Relaxed structures from a DFT study of Pb on B's site in BN (P63/mmc)

They can include metastable forms and reference structures, such as a clean host or a free molecule. Learned potentials proposed many of the starting structures, and made any amorphous part.

A periodic cell (B47N48Pb, net moment 1 μB), relaxed in DD-RSH-CAM:
96
Lattice="3.7508 -6.4965 6.5286 -7.5016 0 6.5286 -5.001 -8.662 0" pbc="T T T"
Pb -4.899 -7.185 0.662
N -6.421 -8.027 1.744
B -1.254 -5.055 1.716
N -1.251 -3.611 1.7
B 0 -2.886 1.672
N 0.004 -1.446 1.733
B -3.691 -9.44 1.84
N -2.497 -5.778 1.832
N -3.747 -3.568 1.809
B -2.503 -2.886 1.758
N -2.534 -1.469 1.758
B -1.298 -0.758 1.764
B -2.421 -7.248 1.898
B -3.745 -4.989 1.902
N -3.578 -8.046 2.007
N -5.015 -5.589 1.965
N -2.499 -11.552 4.744
N 1.252 -5.055 4.742
B -3.755 -12.271 4.777
B -2.502 -10.103 4.845
B -8.748 -7.942 4.827
B -0.003 -5.776 4.844
B -4.998 -1.445 4.835
N -4.997 -11.552 4.873
B -7.499 -10.106 4.903
B -5 -10.106 4.897
N -8.753 -9.383 4.865
N -6.25 -9.385 4.912
N -3.748 -9.388 4.906
N -1.25 -9.385 4.864
B -6.248 -7.939 4.905
B -3.755 -7.939 4.912
B -1.253 -7.94 4.895
N -7.505 -7.218 4.884
N -5.002 -7.219 4.943
N -2.499 -7.218 4.929
N 0.001 -7.218 4.865
B -7.502 -5.775 4.88
B -5.002 -5.779 4.916
B -2.501 -5.775 4.927
N -6.255 -5.051 4.913
N -3.75 -5.052 4.936
N -1.247 -5.054 4.908
B -6.253 -3.61 4.888
B -3.75 -3.61 4.922
B -1.249 -3.61 4.903
N -5.002 -2.885 4.897
N -2.499 -2.888 4.922
N -6.256 -12.271 8.117
B -7.498 -11.555 8.103
N -7.487 -10.116 8.131
N -5.005 -10.102 8.137
B -6.245 -9.385 8.122
N -6.237 -7.942 8.117
N -3.765 -7.922 8.115
B -5.005 -7.209 8.092
B -2.515 -7.213 8.129
N -5.013 -5.771 8.085
N -2.525 -5.775 8.1
B -6.26 -5.052 8.12
B -3.764 -5.057 8.078
B -1.286 -5.051 8.145
N -6.253 -3.615 8.144
N -3.745 -3.623 8.091
B -4.989 -2.915 8.148
N -3.76 -12.264 8.227
B -5.003 -11.547 8.154
N -9.96 -10.156 8.248
B -8.725 -9.4 8.223
B -3.771 -9.355 8.168
N -1.271 -7.93 8.191
B -7.47 -7.219 8.184
B -0.024 -7.22 8.236
N -7.502 -5.775 8.171
N -0.065 -5.777 8.233
B -3.823 -13.729 8.261
B -2.525 -11.478 8.35
N -2.532 -10.05 8.272
B -1.262 -9.362 8.271
N -8.687 -7.954 8.287
N -8.756 -13.716 11.014
B -7.489 -14.446 11.13
B -8.754 -12.255 11.133
B -5.018 -5.784 11.134
N -7.504 -11.55 11.248
N -6.254 -13.715 11.254
B -6.249 -12.269 11.279
B -7.504 -10.103 11.344
B -6.256 -7.941 11.347
B -3.752 -7.945 11.288
N -5.002 -7.218 11.255
N -2.501 -7.217 11.258
N -5.005 -11.549 11.37
B -5.004 -10.106 11.374
N -6.254 -9.383 11.371
N -3.754 -9.381 11.377

A periodic cell (B47N48Pb, charge -1), relaxed in DD-RSH-CAM:
96
Lattice="3.7508 -6.4965 6.5286 -7.5016 0 6.5286 -5.001 -8.662 0" pbc="T T T"
N 0.021 -1.445 1.249
N -2.49 -5.794 1.265
B -3.754 -5.008 1.348
B -1.292 -0.743 1.323
B -2.501 -2.887 1.428
N -1.244 -3.613 1.462
Pb -4.639 -7.439 2.507
B -3.756 -12.267 4.944
N -2.511 -11.541 4.938
N -8.755 -9.38 4.933
B -8.76 -7.928 4.942
N -0.008 -7.215 4.914
B -7.504 -5.77 4.939
B -0.003 -5.77 4.926
N 1.24 -5.046 4.908
B -6.253 -3.609 4.886
B -3.756 -3.608 4.941
N -5.001 -2.894 4.877
N -2.506 -2.884 4.935
B -5.016 -1.441 4.904
N -5.01 -11.542 4.967
B -7.512 -10.098 4.963
B -2.507 -10.105 5.008
N -1.258 -9.38 4.953
B -1.254 -7.939 4.997
N -7.493 -7.213 4.982
N -6.249 -5.054 4.989
N -1.259 -5.049 4.954
B -1.257 -3.604 4.95
B -5.007 -10.103 5.065
N -6.255 -9.377 5.063
N -3.757 -9.379 5.132
N -2.503 -7.216 5.128
B -2.502 -5.773 5.056
N -3.755 -5.054 5.052
B -6.261 -7.934 5.154
B -3.753 -7.938 5.223
B -5.008 -5.766 5.154
N -5.014 -7.208 5.331
N -11.017 -8.075 7.082
B -11.17 -9.449 7.561
B -9.906 -7.256 7.571
N -2.622 -14.518 7.959
N -1.24 -12.126 7.993
N -9.969 -10.141 7.954
N 0.011 -10.074 7.965
B -8.727 -9.399 8.025
N -8.707 -7.953 7.966
N 1.228 -7.966 7.952
B -8.752 -5.063 7.975
B -7.493 -2.882 7.965
B -3.779 -13.739 8.069
B -2.494 -11.514 8.087
N -2.516 -10.068 8.127
B -1.252 -9.372 8.086
B -7.483 -7.221 8.13
B -0.011 -7.221 8.073
N -7.5 -5.778 8.105
N -0.042 -5.78 8.107
N -6.248 -3.61 8.095
B -4.987 -2.904 8.116
N -6.251 -12.274 8.226
N -3.747 -12.275 8.165
B -7.494 -11.557 8.225
B -4.989 -11.557 8.217
N -7.491 -10.113 8.191
N -4.999 -10.106 8.237
B -6.243 -9.388 8.234
B -3.756 -9.366 8.216
N -6.244 -7.942 8.244
N -1.259 -7.935 8.156
B -2.504 -7.214 8.234
N -2.516 -5.776 8.24
B -1.27 -5.057 8.205
B -6.256 -5.049 8.17
N -3.745 -3.617 8.227
N -3.758 -7.927 8.261
B -5.002 -7.21 8.264
N -5.011 -5.768 8.257
B -3.755 -5.056 8.263
B -6.251 -12.277 11.431
N -7.506 -11.547 11.444
N -4.996 -11.546 11.377
B -7.506 -10.11 11.427
B -5.002 -10.106 11.362
N -6.255 -9.383 11.38
N -3.751 -9.39 11.356
B -6.25 -7.936 11.412
B -3.745 -7.938 11.417
N -5.005 -7.215 11.432
N -6.235 -13.699 11.504
B -8.76 -12.287 11.508
N -2.505 -7.24 11.497
B -4.992 -5.76 11.497
N -8.766 -13.707 11.582
B -7.496 -14.441 11.949

A periodic cell (B47N48Pb, charge -2, net moment 1 μB), relaxed in DD-RSH-CAM:
96
Lattice="3.7508 -6.4965 6.5286 -7.5016 0 6.5286 -5.001 -8.662 0" pbc="T T T"
B -3.766 -5.009 1.177
B -1.297 -0.732 1.17
N -2.511 -5.773 1.385
N -0.008 -1.438 1.378
N -3.643 -8.004 1.507
B -1.266 -5.06 1.542
N -3.748 -3.597 1.52
B -0.002 -2.872 1.538
N -2.511 -1.453 1.514
N -1.249 -3.611 1.554
B -2.5 -2.888 1.562
Pb -5.286 -7.056 2.527
B -3.744 -12.274 4.928
N -5.011 -11.54 4.862
N -1.248 -9.386 4.942
N 0.004 -7.219 4.923
B 0.017 -5.763 4.921
N -1.256 -5.05 4.9
B -1.251 -3.605 4.893
N -2.504 -2.885 4.936
B -5.01 -1.439 4.933
N -2.516 -11.541 5.005
B -7.507 -10.103 4.98
B -5.008 -10.107 4.972
B -2.504 -10.123 4.955
N -8.752 -9.383 4.958
N -3.759 -9.375 4.99
B -8.759 -7.934 4.989
B -1.24 -7.946 4.953
N -2.499 -7.218 5.036
B -7.497 -5.776 5.027
B -2.495 -5.771 5.011
N 1.238 -5.043 4.993
B -6.248 -3.615 4.963
B -3.751 -3.609 4.987
N -4.998 -2.891 4.95
N -6.257 -9.388 5.067
B -6.252 -7.946 5.139
B -3.742 -7.946 5.137
N -7.498 -7.219 5.086
B -4.991 -5.774 5.147
N -6.244 -5.056 5.08
N -3.743 -5.049 5.088
N -4.991 -7.224 5.294
B -1.231 -12.272 5.474
B 2.51 -5.792 5.467
N -2.718 -14.57 7.105
N -1.245 -12.019 7.115
B -3.821 -13.759 7.559
B -2.5 -11.468 7.564
N -3.753 -12.272 7.69
B -4.979 -11.565 8.004
N -2.511 -10.087 8.01
B -11.218 -9.395 7.995
B -9.977 -7.245 7.999
N -0.024 -5.777 8.001
N -6.236 -12.278 8.133
N -9.973 -10.14 8.095
N -4.988 -10.119 8.143
B -8.734 -9.397 8.144
B -1.25 -9.379 8.073
N -8.71 -7.952 8.102
B -0.005 -7.222 8.068
B -1.254 -5.059 8.149
B -7.487 -11.562 8.204
N -7.482 -10.12 8.199
B -6.236 -9.395 8.209
B -3.748 -9.381 8.158
N -6.234 -7.949 8.245
N -1.252 -7.94 8.181
B -7.482 -7.225 8.179
B -2.498 -7.22 8.246
N -7.503 -5.778 8.18
B -6.255 -5.051 8.23
N -6.251 -3.608 8.172
N -3.736 -3.623 8.226
B -4.985 -2.904 8.174
N -3.747 -7.941 8.266
B -4.994 -7.217 8.279
N -5.002 -5.775 8.274
N -2.5 -5.78 8.257
B -3.749 -5.059 8.28
N -4.983 -11.554 11.431
B -7.49 -10.124 11.437
B -4.993 -10.112 11.398
N -6.242 -9.39 11.362
N -3.74 -9.398 11.404
B -6.23 -7.942 11.428
B -3.754 -7.942 11.449
B -7.533 -14.418 11.532
N -6.243 -13.714 11.476
B -6.251 -12.268 11.469
N -7.474 -11.543 11.52
N -4.993 -7.246 11.511
N -2.498 -7.224 11.455
N -8.733 -13.725 11.659

A periodic cell (B47N48Pb, charge -3), relaxed in DD-RSH-CAM:
96
Lattice="3.7508 -6.4965 6.5286 -7.5016 0 6.5286 -5.001 -8.662 0" pbc="T T T"
B -3.786 -5.026 1.2
B -1.288 -0.696 1.212
N -2.513 -5.775 1.395
N -0.004 -1.435 1.392
B -3.723 -9.387 1.516
B -2.489 -7.242 1.518
B -1.271 -5.06 1.537
N -3.748 -3.599 1.538
B -0.004 -2.865 1.537
N -2.508 -1.448 1.535
N -3.656 -7.998 1.609
N -1.249 -3.61 1.552
B -2.501 -2.885 1.573
Pb -5.341 -7.06 2.686
B -3.746 -12.273 4.904
N -5.014 -11.541 4.857
B -2.506 -10.124 4.942
N -1.247 -9.387 4.924
B -1.237 -7.946 4.945
N 0.007 -7.22 4.909
B 0.017 -5.761 4.907
N -1.254 -5.049 4.897
B -1.251 -3.606 4.898
B -5.008 -1.44 4.946
N -2.521 -11.539 4.965
B -7.504 -10.106 5.011
B -5.012 -10.109 4.982
N -8.752 -9.383 4.979
N -3.76 -9.377 4.988
B -8.758 -7.931 5.01
N -2.493 -7.217 5.035
B -7.497 -5.774 5.048
B -2.493 -5.767 5.016
N 1.234 -5.04 4.958
B -6.249 -3.618 4.981
B -3.747 -3.61 5.007
N -4.998 -2.89 4.965
N -2.503 -2.887 4.958
N -6.259 -9.404 5.102
B -6.249 -7.953 5.07
B -3.74 -7.945 5.117
N -7.508 -7.215 5.109
B -4.983 -5.774 5.061
N -6.25 -5.048 5.102
N -3.73 -5.041 5.097
N -4.989 -7.225 5.259
B -1.23 -12.259 5.461
B 2.501 -5.798 5.459
N -2.741 -14.586 7.038
N -1.237 -11.979 7.038
B -3.801 -13.768 7.569
B -2.476 -11.485 7.585
N -3.743 -12.279 7.694
B -4.972 -11.569 7.996
N -2.507 -10.089 8.024
N -0.024 -5.78 8.001
N -6.234 -12.28 8.123
N -9.974 -10.14 8.116
N -4.985 -10.122 8.135
B -1.246 -9.384 8.083
N -8.712 -7.951 8.121
B 0 -7.223 8.073
B -1.251 -5.061 8.14
B -7.485 -11.561 8.197
N -7.485 -10.118 8.194
B -8.739 -9.394 8.156
B -6.236 -9.398 8.193
B -3.743 -9.386 8.154
N -6.231 -7.952 8.229
N -1.249 -7.943 8.184
B -7.482 -7.226 8.169
B -2.494 -7.223 8.24
N -7.506 -5.779 8.173
N -2.499 -5.783 8.248
B -6.258 -5.049 8.216
N -6.251 -3.606 8.168
N -3.732 -3.625 8.217
B -4.984 -2.905 8.178
N -3.744 -7.942 8.252
B -4.992 -7.217 8.256
N -5.003 -5.775 8.258
B -3.749 -5.062 8.266
N -6.241 -9.39 11.349
N -4.983 -11.551 11.439
B -7.488 -10.125 11.414
B -4.992 -10.111 11.397
N -3.74 -9.397 11.413
B -6.226 -7.942 11.408
B -3.753 -7.943 11.441
B -7.534 -14.418 11.53
N -6.244 -13.713 11.478
B -6.25 -12.267 11.458
N -7.469 -11.541 11.475
N -4.99 -7.25 11.473
N -2.496 -7.227 11.459
N -8.732 -13.727 11.653

A periodic cell (B47N48Pb, net moment 1 μB), relaxed in DD-RSH-CAM:
96
Lattice="3.7508 -6.4965 6.5286 -7.5016 0 6.5286 -5.001 -8.662 0" pbc="T T T"
B -1.292 -0.766 1.312
N -3.566 -8.045 1.352
N 0.014 -1.452 1.416
B -3.73 -5.006 1.519
N -3.733 -3.578 1.526
B -2.49 -2.895 1.52
B 0.013 -2.889 1.542
N -2.52 -1.477 1.453
N -2.483 -5.785 1.569
B -1.238 -5.061 1.607
N -1.236 -3.616 1.57
Pb -5.052 -7.335 2.581
B -3.751 -12.268 4.888
N -5.004 -11.543 4.927
N -2.502 -11.545 4.887
B -2.498 -10.106 4.945
N -8.752 -9.381 4.927
N -1.251 -9.381 4.91
B -8.757 -7.939 4.95
B -1.248 -7.94 4.936
N -0.003 -7.216 4.873
B -0.001 -5.772 4.878
N -1.254 -5.05 4.921
N 1.246 -5.048 4.853
B -6.252 -3.604 4.941
B -1.253 -3.605 4.927
N -5.001 -2.886 4.923
N -2.503 -2.883 4.939
B -5.004 -1.44 4.896
B -7.507 -10.104 4.971
B -5.003 -10.107 5.024
N -3.752 -9.379 5.045
N -7.5 -7.217 5.047
N -2.502 -7.216 5.039
B -7.505 -5.77 5.011
B -2.498 -5.769 5.011
N -6.25 -5.051 5.042
N -3.753 -5.05 5.05
B -3.753 -3.603 4.964
N -6.253 -9.38 5.064
B -6.266 -7.944 5.173
B -3.736 -7.945 5.167
B -5.002 -5.754 5.167
N -5 -7.212 5.284
N -2.657 -14.525 7.693
B -3.816 -13.74 7.894
B -11.174 -9.446 7.92
N -3.749 -12.276 8.031
N -1.249 -12.088 8.032
B -2.512 -11.482 8.02
N -9.943 -10.164 8.035
B -9.916 -7.248 8.007
B -0.009 -7.225 8.042
N -0.053 -5.782 8.026
B -4.989 -11.556 8.136
N -2.517 -10.053 8.07
B -8.71 -9.406 8.102
B -1.246 -9.368 8.088
N -8.676 -7.959 8.089
N -1.253 -7.934 8.133
B -1.274 -5.056 8.141
N -6.238 -3.615 8.146
B -4.97 -2.922 8.129
N -6.242 -12.277 8.167
B -7.484 -11.562 8.188
N -7.471 -10.122 8.184
N -4.989 -10.11 8.186
B -6.23 -9.391 8.207
B -3.756 -9.361 8.16
N -6.221 -7.946 8.22
N -3.748 -7.927 8.213
B -7.458 -7.225 8.174
B -4.988 -7.212 8.232
B -2.498 -7.217 8.19
N -7.485 -5.781 8.18
N -4.999 -5.774 8.227
N -2.509 -5.781 8.205
B -6.246 -5.051 8.197
B -3.748 -5.063 8.222
N -3.728 -3.631 8.193
B -7.506 -14.432 11.401
N -8.752 -13.711 11.363
N -6.248 -13.713 11.414
B -8.752 -12.273 11.399
B -6.252 -12.271 11.417
N -7.5 -11.548 11.398
N -4.998 -11.549 11.442
B -7.501 -10.106 11.403
B -5 -10.105 11.407
N -6.25 -9.384 11.384
N -3.749 -9.385 11.403
B -6.251 -7.939 11.378
B -3.751 -7.938 11.383
N -5.002 -7.218 11.367
N -2.5 -7.217 11.388
B -4.999 -5.77 11.389

A periodic cell (B47N48Pb, charge -1), relaxed in HSE06:
96
Lattice="3.7508 -6.4965 6.5286 -7.5016 0 6.5286 -5.001 -8.662 0" pbc="T T T"
Pb -4.595 -7.427 0.727
N -6.359 -8.022 1.755
N -4.986 -5.64 1.811
B -1.252 -5.062 1.831
N -1.245 -3.612 1.806
B 0.007 -2.88 1.817
N -2.523 -1.467 1.838
B -3.752 -5.01 1.948
N -3.742 -3.577 1.858
B -2.501 -2.886 1.85
B -1.286 -0.74 1.909
N -2.488 -5.792 2.033
N 0.022 -1.442 2.006
B -3.672 -9.444 2.23
B -2.405 -7.255 2.25
N -3.515 -8.078 2.739
B -3.745 -7.943 4.388
N -2.5 -11.559 4.819
N -8.759 -9.379 4.846
N -3.756 -9.403 4.844
B -8.756 -7.935 4.784
B -6.243 -7.925 4.829
N -5.016 -7.209 4.755
B -5.009 -5.789 4.841
N 1.252 -5.055 4.805
B -5.004 -1.441 4.795
B -3.756 -12.272 4.862
B -7.5 -10.099 4.908
B -4.995 -10.102 4.911
B -2.516 -10.105 4.87
N -6.255 -9.38 4.893
N -1.254 -9.383 4.877
B -1.261 -7.929 4.913
N -7.514 -7.212 4.863
N -2.487 -7.204 4.851
N 0.006 -7.216 4.937
B -7.508 -5.772 4.858
B -2.5 -5.781 4.928
B -0.001 -5.773 4.923
N -6.262 -5.047 4.899
N -3.755 -5.05 4.907
B -6.257 -3.609 4.877
B -3.754 -3.612 4.926
N -5.008 -2.881 4.888
N -5 -11.554 4.963
N -1.245 -5.049 4.989
B -1.25 -3.608 4.979
N -2.503 -2.884 4.96
B -5.003 -7.213 8.038
N -5.013 -5.77 8.04
N -2.515 -5.775 8.044
B -3.76 -5.055 8.033
N -6.251 -12.273 8.072
N -3.745 -12.274 8.133
B -7.496 -11.553 8.07
B -4.988 -11.556 8.09
N -7.493 -10.11 8.115
N -5 -10.106 8.085
B -6.243 -9.386 8.082
B -3.756 -9.368 8.108
N -6.246 -7.941 8.077
N -3.759 -7.929 8.067
B -2.507 -7.218 8.074
B -1.266 -5.056 8.093
B -6.258 -5.049 8.134
N -3.749 -3.612 8.055
B -3.769 -13.738 8.207
B -2.49 -11.521 8.234
N -2.516 -10.072 8.213
N -1.26 -7.936 8.161
B -7.485 -7.22 8.192
B -0.011 -7.222 8.236
N -7.502 -5.776 8.217
N -0.036 -5.78 8.188
N -6.251 -3.608 8.204
B -4.993 -2.898 8.174
N -9.973 -10.134 8.346
B -8.728 -9.396 8.287
B -1.254 -9.374 8.252
N -8.711 -7.951 8.362
N -8.769 -13.709 10.976
B -7.504 -14.437 11.077
N -6.258 -13.712 11.173
B -8.764 -12.265 11.162
B -6.257 -12.268 11.249
N -2.504 -7.218 11.178
B -5.015 -5.774 11.157
N -7.51 -11.55 11.256
B -3.754 -7.941 11.257
N -5.003 -7.215 11.264
N -5.013 -11.546 11.36
B -7.514 -10.102 11.368
B -5.009 -10.103 11.38
N -6.257 -9.382 11.398
N -3.758 -9.378 11.373
B -6.256 -7.937 11.391

A periodic cell (B47N48Pb, charge -2, atomic moments summing to 0.5 μB), relaxed in r2SCAN+rVV10:
96
Lattice="3.7508 -6.4965 6.5286 -7.5016 0 6.5286 -5.001 -8.662 0" pbc="T T T"
B -3.772 -5.019 1.172
B -1.291 -0.721 1.164
N -2.514 -5.772 1.378
N -0.01 -1.435 1.367
N -3.676 -7.986 1.507
B -2.493 -7.24 1.472
N -3.748 -3.607 1.547
B -0.002 -2.869 1.546
N -2.502 -1.448 1.541
B -1.268 -5.061 1.553
N -1.247 -3.612 1.565
B -2.498 -2.889 1.59
Pb -5.316 -7.039 2.583
N -5.008 -11.541 4.807
B -3.739 -12.276 4.861
N -2.511 -11.543 4.942
B -2.503 -10.122 4.919
N -8.751 -9.383 4.946
N -1.248 -9.386 4.919
B -1.241 -7.945 4.943
N 0.004 -7.219 4.902
B 0.018 -5.764 4.882
N -1.255 -5.051 4.872
N 1.243 -5.045 4.932
B -1.249 -3.606 4.859
N -4.999 -2.891 4.944
N -2.503 -2.886 4.924
B -5.009 -1.439 4.91
B -7.506 -10.104 4.98
B -5.007 -10.109 4.961
N -3.759 -9.375 4.983
B -8.758 -7.934 4.983
B -7.5 -5.774 5.05
B -2.493 -5.769 5.029
B -6.249 -3.615 4.965
B -3.75 -3.609 4.995
N -6.255 -9.392 5.095
N -7.501 -7.218 5.123
N -2.498 -7.217 5.058
N -6.247 -5.054 5.123
N -3.741 -5.047 5.129
B -6.254 -7.949 5.201
B -3.742 -7.946 5.17
B -4.991 -5.771 5.217
B -1.231 -12.276 5.419
N -4.992 -7.224 5.371
B 2.513 -5.79 5.415
N -2.713 -14.572 7.06
N -1.239 -12.02 7.067
B -3.809 -13.761 7.545
B -2.49 -11.477 7.55
N -3.749 -12.273 7.664
B -4.974 -11.567 8.006
N -2.505 -10.101 8.036
B -11.23 -9.383 7.991
N -0.009 -5.776 8.025
N -6.232 -12.279 8.148
N -9.983 -10.134 8.093
B -1.246 -9.385 8.108
N -8.721 -7.947 8.107
B 0.002 -7.222 8.101
B -7.486 -11.56 8.226
N -7.488 -10.116 8.213
N -4.986 -10.122 8.16
B -8.742 -9.393 8.151
B -6.237 -9.398 8.232
B -3.743 -9.388 8.19
N -1.245 -7.944 8.224
B -7.487 -7.227 8.202
N -7.507 -5.779 8.206
B -1.245 -5.06 8.177
N -6.251 -3.606 8.19
B -4.986 -2.901 8.191
N -6.236 -7.951 8.279
N -3.743 -7.947 8.308
B -4.993 -7.219 8.323
B -2.493 -7.223 8.292
N -5.002 -5.776 8.322
N -2.494 -5.781 8.298
B -3.746 -5.06 8.326
B -6.258 -5.049 8.266
N -3.735 -3.622 8.255
N -6.244 -9.39 11.318
N -6.242 -13.715 11.438
B -6.252 -12.269 11.423
N -4.983 -11.555 11.401
B -7.493 -10.124 11.393
B -4.994 -10.112 11.361
N -3.74 -9.398 11.375
B -6.231 -7.941 11.388
B -3.754 -7.942 11.408
N -2.497 -7.225 11.42
B -7.531 -14.42 11.481
N -7.477 -11.545 11.462
N -4.993 -7.242 11.459
N -8.735 -13.724 11.593

A periodic cell (B47N48Pb, charge -1), relaxed in DD-RSH-CAM:
96
Lattice="3.7508 -6.4965 6.5286 -7.5016 0 6.5286 -5.001 -8.662 0" pbc="T T T"
Pb -4.629 -7.421 0.757
N -6.372 -8.022 1.8
N -4.991 -5.628 1.834
B -1.25 -5.063 1.827
N -3.74 -3.576 1.841
N -1.244 -3.613 1.802
B -2.501 -2.887 1.836
B 0.008 -2.882 1.818
N -2.523 -1.469 1.828
B -3.754 -5.007 1.941
B -1.29 -0.742 1.917
N -2.489 -5.792 2.016
N 0.021 -1.443 1.999
B -3.67 -9.448 2.222
B -2.403 -7.257 2.232
N -3.517 -8.076 2.711
B -3.744 -7.943 4.372
N -5.015 -7.21 4.739
N -2.501 -11.56 4.811
N -8.759 -9.379 4.84
N -3.756 -9.406 4.817
B -8.755 -7.935 4.785
B -6.242 -7.925 4.813
N -2.484 -7.204 4.825
B -7.508 -5.772 4.849
B -5.009 -5.79 4.824
N 1.252 -5.054 4.804
B -5.004 -1.441 4.796
B -3.756 -12.272 4.854
N -5.001 -11.555 4.945
B -7.5 -10.1 4.894
B -4.996 -10.103 4.89
B -2.515 -10.105 4.851
N -6.255 -9.381 4.878
N -1.255 -9.383 4.859
B -1.26 -7.928 4.889
N -7.514 -7.213 4.855
N 0.006 -7.215 4.916
B -2.5 -5.781 4.905
B -0.001 -5.773 4.907
N -3.755 -5.051 4.89
N -6.263 -5.048 4.885
B -6.257 -3.609 4.867
B -3.754 -3.612 4.91
N -5.008 -2.882 4.879
N -2.504 -2.885 4.942
N -1.245 -5.05 4.966
B -1.25 -3.609 4.96
N -6.25 -12.273 8.084
B -7.494 -11.554 8.087
B -4.988 -11.556 8.104
N -7.49 -10.111 8.13
N -4.998 -10.105 8.096
B -6.241 -9.387 8.097
B -3.757 -9.365 8.117
N -6.241 -7.942 8.095
N -3.757 -7.927 8.081
B -5 -7.213 8.059
B -2.506 -7.218 8.088
N -5.012 -5.77 8.064
N -2.516 -5.775 8.061
B -3.759 -5.057 8.057
B -1.268 -5.057 8.105
N -3.745 -3.615 8.077
B -3.778 -13.739 8.235
N -3.746 -12.273 8.157
N -2.517 -10.066 8.214
B -1.253 -9.373 8.249
N -1.259 -7.936 8.165
B -7.48 -7.222 8.206
B -0.011 -7.223 8.235
N -7.499 -5.778 8.227
N -0.041 -5.78 8.195
B -6.257 -5.05 8.152
N -6.248 -3.609 8.217
B -4.989 -2.902 8.192
B -2.494 -11.513 8.252
B -8.726 -9.398 8.297
N -9.969 -10.138 8.355
N -8.705 -7.952 8.368
N -8.767 -13.709 10.991
B -7.504 -14.436 11.099
N -6.258 -13.712 11.189
B -8.762 -12.266 11.168
N -2.504 -7.217 11.194
B -5.012 -5.773 11.168
B -6.256 -12.268 11.256
N -7.51 -11.55 11.259
B -3.753 -7.939 11.266
N -5.002 -7.214 11.27
N -5.012 -11.546 11.355
B -7.513 -10.1 11.358
B -5.009 -10.103 11.371
N -6.257 -9.381 11.387
N -3.758 -9.378 11.367
B -6.255 -7.936 11.38
